Monoclinic C18H10Cl2P2O4 from first principles

C18H10Cl2P2O4 was derived from C18H10Cl2N2O4 (P21) by replacing N by P.

Method
The geometry is from r2SCAN+D3(BJ) (our DFT code, 500 eV cutoff) under symmetry constraints. Values from rVV10 (our DFT code) follow a separate relaxation.

Computing times, on virtual CPUs of a shared AMD EPYC server
Method | k-points | One run
r2SCAN+D3(BJ) (our DFT code) | 3×9×2 | 3.9 min on 2 CPUs
rVV10 (our DFT code) | 3×9×2 | 90 s on 2 CPUs
TASK (VASP) | 3×9×2 | not given
r2SCAN+rVV10 (VASP) | 3×9×2 | not given
HSE06+D3(BJ) (VASP) | 4×10×2 | not given
HSE06+D3(BJ) (our DFT code) | 3×9×2 | 1.7 min on 16 CPUs
One run is the wall time to compute the 72-atom cell from scratch, at fixed geometry with those k-points, plus any analysis of its bands, orbitals and charges, which differs between methods. HSE06+D3(BJ) (VASP) takes its exact exchange from every second k-point along each axis.

An atom moved by 1.9 Å as the cell relaxed, so its bonds may not be those that it was built with. The cell's proportions changed by 27% as it relaxed. The formation energy's elemental references include diamond-cubic C and orthorhombic P. The density of states is a broadened average over interpolated bands, and can be 20% or more from the value at the Fermi level itself.

Structure
Monoclinic, P21/c (No. 14), with a = 14.289 Å, b = 3.447 Å, c = 17.784 Å, β = 115.2°
H 4e (0.0191, 0.042, 0.3036), 4e (0.1582, 0.642, 0.3059), 4e (0.2761, 0.637, 0.1219), 4e (0.6957, 0.200, 0.2324), 4e (0.2850, 0.242, 0.4864)
C 4e (0.0458, 0.559, 0.1801), 4e (0.4103, 0.302, 0.4408), 4e (0.4179, 0.057, 0.0225), 4e (0.1113, 0.554, 0.0740), 4e (0.4966, 0.374, 0.4212), 4e (0.0263, 0.528, 0.0957), 4e (0.1445, 0.617, 0.2413), 4e (0.2111, 0.613, 0.1379), 4e (0.2275, 0.646, 0.2199)
P 4e (0.8944, 0.472, 0.0271)
O 4e (0.3314, 0.121, 0.3968), 4e (0.3355, 0.125, 0.0360)
Cl 4e (0.4894, 0.222, 0.3271)

Properties
Formation energy (eV/atom): r2SCAN+D3(BJ) gives −0.176, rVV10 gives −0.219
Volume per atom (Å³): r2SCAN+D3(BJ) gives 11.01, rVV10 gives 11.09
Bulk modulus (GPa): rVV10 gives 14
Density of states within 0.4 eV of E_F (states/eV per atom): r2SCAN+D3(BJ) gives 0.07, rVV10 gives 0.08

It has no band gap in r2SCAN+D3(BJ), and the states at the Fermi level are mainly C p and O p. It has none in HSE06+D3(BJ) either.

Stability
At 0 K, r2SCAN+D3(BJ) finds no imaginary vibration at the zone centre.